Relaxed structures: Li4Co3OF8

In Li4Co3OF8, one Co atom in 9 (site 2 of 3) was replaced by Mn or Fe. All runs used one cell of 48 atoms, in which the atoms and the lattice relaxed.

Mn substituting for Co (site 2 of 3) in Li4Co3OF8 (Cm), 1 in 9, spin-polarized, relaxed in r2SCAN:
48
Lattice="-0.9291 -4.21 -4.6906 -0.9291 4.21 -4.6906 11.3664 0 -0.0224" pbc="T T T"
F 1.655 0 -8.622
F 7.823 0 -8.186
Li 3.503 0 -7.991
F 5.445 0 -7.377
Mn -0.028 0 -7.147
Li 8.524 -1.422 -6.84
Li 8.524 1.422 -6.84
F 3.29 -1.405 -6.482
F 3.29 1.405 -6.482
O 0.678 -1.341 -6.061
O 0.678 1.341 -6.061
F 9.533 0 -5.954
F 9.588 -2.808 -5.949
Li 5.18 -1.407 -5.93
Li 5.18 1.407 -5.93
F 9.588 2.808 -5.949
F 7.141 -1.402 -5.512
F 7.141 1.402 -5.512
Co 2.018 -2.807 -5.446
Co 2.072 0 -5.419
Co 2.018 2.807 -5.446
Li 10.288 -1.412 -4.785
Li 10.288 1.412 -4.785
F 5.067 -2.808 -4.551
F 5.055 0 -4.552
F 5.067 2.808 -4.551
Co 7.178 -2.812 -4.024
F 2.542 -1.411 -3.966
Co 7.166 0 -4.017
F 2.542 1.411 -3.966
Co 7.178 2.812 -4.024
F -0.304 0 -3.605
F -0.123 -2.85 -3.516
F 8.738 -1.425 -3.491
F 8.738 1.425 -3.491
F -0.123 2.85 -3.516
Li 4.422 -1.407 -3.294
Li 4.422 1.407 -3.294
F 6.367 -1.402 -2.688
F 6.367 1.402 -2.688
Co 0.934 -1.272 -2.505
Co 0.934 1.272 -2.505
Li 9.5 0 -2.171
F 4.201 0 -1.816
Li 6.098 0 -1.24
O 1.626 0 -1.137
F 8.081 0 -0.833
Li 11.252 0 -0.118

Mn substituting for Co (site 2 of 3) in Li4Co3OF8 (Cm), 1 in 9, spin-polarized, relaxed in PBEsol:
48
Lattice="-0.9085 -4.2259 -4.6969 -0.9085 4.2259 -4.6969 11.2879 0 -0.0569" pbc="T T T"
F 1.618 0 -8.688
F 7.793 0 -8.22
Li 3.454 0 -8.036
F 5.427 0 -7.406
Mn 0.02 0 -7.18
Li 8.499 -1.424 -6.867
Li 8.499 1.424 -6.867
F 3.269 -1.403 -6.514
F 3.269 1.403 -6.514
F 9.583 -2.815 -6.008
Li 5.162 -1.408 -5.96
O 0.678 -1.341 -6.049
F 9.497 0 -5.969
O 0.678 1.341 -6.049
Li 5.162 1.408 -5.96
F 9.583 2.815 -6.008
Co 1.971 -2.825 -5.568
Co 1.971 2.825 -5.568
F 7.116 -1.411 -5.521
Co 2.046 0 -5.464
F 7.116 1.411 -5.521
Li 10.253 -1.408 -4.816
Li 10.253 1.408 -4.816
F 5.048 -2.819 -4.577
F 5.032 0 -4.575
F 5.048 2.819 -4.577
Co 7.125 -2.822 -4.045
F 2.486 -1.424 -3.982
Co 7.129 0 -4.04
F 2.486 1.424 -3.982
Co 7.125 2.822 -4.045
F -0.153 0 -3.573
F -0.115 -2.845 -3.498
F 8.704 -1.418 -3.519
F 8.704 1.418 -3.519
F -0.115 2.845 -3.498
Li 4.38 -1.417 -3.333
Li 4.38 1.417 -3.333
F 6.333 -1.407 -2.711
F 6.333 1.407 -2.711
Co 1.016 -1.334 -2.475
Co 1.016 1.334 -2.475
Li 9.453 0 -2.197
F 4.163 0 -1.842
Li 6.067 0 -1.263
O 1.558 0 -1.128
F 8.044 0 -0.838
Li 11.143 0 -0.13

Fe substituting for Co (site 2 of 3) in Li4Co3OF8 (Cm), 1 in 9, spin-polarized, relaxed in r2SCAN:
48
Lattice="-0.9566 -4.2299 -4.7005 -0.9566 4.2299 -4.7005 11.3215 0 0.0521" pbc="T T T"
F 1.509 0 -8.578
F 7.731 0 -8.16
Li 3.436 0 -7.937
F 5.374 0 -7.347
Fe -0.067 0 -7.196
Li 8.457 -1.426 -6.831
Li 8.457 1.426 -6.831
F 3.24 -1.411 -6.448
F 3.24 1.411 -6.448
O 0.662 -1.396 -5.974
F 9.524 0 -5.967
O 0.662 1.396 -5.974
F 9.5 -2.813 -5.915
Li 5.116 -1.411 -5.889
Li 5.116 1.411 -5.889
F 9.5 2.813 -5.915
F 7.087 -1.407 -5.476
F 7.087 1.407 -5.476
Co 1.945 -2.819 -5.428
Co 1.975 0 -5.385
Co 1.945 2.819 -5.428
Li 10.272 -1.417 -4.734
Li 10.272 1.417 -4.734
F 5.012 -2.822 -4.505
F 5.009 0 -4.502
F 5.012 2.822 -4.505
Co 7.122 -2.821 -3.987
Co 7.12 0 -3.981
Co 7.122 2.821 -3.987
F 2.49 -1.421 -3.911
F 2.49 1.421 -3.911
F -0.224 -2.815 -3.585
F -0.197 0 -3.587
F -0.224 2.815 -3.585
F 8.694 -1.405 -3.46
F 8.694 1.405 -3.46
Li 4.382 -1.414 -3.246
Li 4.382 1.414 -3.246
F 6.331 -1.411 -2.648
F 6.331 1.411 -2.648
Co 0.887 -1.417 -2.482
Co 0.887 1.417 -2.482
Li 9.437 0 -2.123
F 4.191 0 -1.733
O 1.599 0 -1.269
Li 6.073 0 -1.188
F 8.043 0 -0.78
Li 11.211 0 -0.058

Fe substituting for Co (site 2 of 3) in Li4Co3OF8 (Cm), 1 in 9, spin-polarized, relaxed in PBEsol:
48
Lattice="-0.9324 -4.2326 -4.7004 -0.9324 4.2326 -4.7004 11.2661 0 0.0051" pbc="T T T"
F 1.518 0 -8.606
F 7.723 0 -8.191
Li 3.428 0 -7.989
F 5.367 0 -7.376
Fe 0.049 0 -7.175
Li 8.479 -1.419 -6.859
Li 8.479 1.419 -6.859
F 3.212 -1.405 -6.489
F 3.212 1.405 -6.489
F 9.521 -2.823 -5.965
O 0.643 -1.408 -5.957
F 9.53 0 -5.981
O 0.643 1.408 -5.957
F 9.521 2.823 -5.965
Li 5.119 -1.411 -5.927
Li 5.119 1.411 -5.927
Co 1.933 -2.826 -5.521
F 7.086 -1.41 -5.495
Co 1.946 0 -5.457
F 7.086 1.41 -5.495
Co 1.933 2.826 -5.521
Li 10.223 -1.423 -4.758
Li 10.223 1.423 -4.758
F 5.007 -2.822 -4.541
F 5.004 0 -4.54
F 5.007 2.822 -4.541
Co 7.097 -2.823 -4.013
Co 7.094 0 -4.011
Co 7.097 2.823 -4.013
F 2.47 -1.413 -3.942
F 2.47 1.413 -3.942
F -0.185 0 -3.55
F -0.185 -2.826 -3.531
F 8.659 -1.41 -3.49
F 8.659 1.41 -3.49
F -0.185 2.826 -3.531
Li 4.355 -1.414 -3.297
Li 4.355 1.414 -3.297
F 6.301 -1.412 -2.678
F 6.301 1.412 -2.678
Co 0.96 -1.393 -2.483
Co 0.96 1.393 -2.483
Li 9.421 0 -2.157
F 4.166 0 -1.762
O 1.581 0 -1.231
Li 6.061 0 -1.224
F 8.019 0 -0.797
Li 11.152 0 -0.075
